Relaxed structures: CdCl2

In CdCl2, a fraction x of the Cl atoms was replaced by Br. Every composition used one cell of 6 atoms with 4 of these sites, and the atoms and the lattice relaxed.

CdCl2 (P-4m2), relaxed in PBE+D3(BJ) (Quantum ESPRESSO):
{"group": "P-4m2", "cell": {"a": 4.044, "c": 5.236}, "sites": [["Cd", "1c", 0.5, 0.5, 0.5], ["Cl", "2g", 0, 0.5, 0.7785]]}

CdBrCl (Pmm2), relaxed in PBE+D3(BJ) (Quantum ESPRESSO):
{"group": "Pmm2", "cell": {"a": 4.019, "b": 4.148, "c": 5.568}, "sites": [["Br", "1c", 0.5, 0, 0.7805], ["Cd", "1d", 0.5, 0.5, 0.4936], ["Cl", "1b", 0, 0.5, 0.2258]]}

CdBr2 (P-4m2), relaxed in PBE+D3(BJ) (Quantum ESPRESSO):
{"group": "P-4m2", "cell": {"a": 4.122, "c": 5.871}, "sites": [["Br", "2g", 0, 0.5, 0.7772], ["Cd", "1c", 0.5, 0.5, 0.5]]}
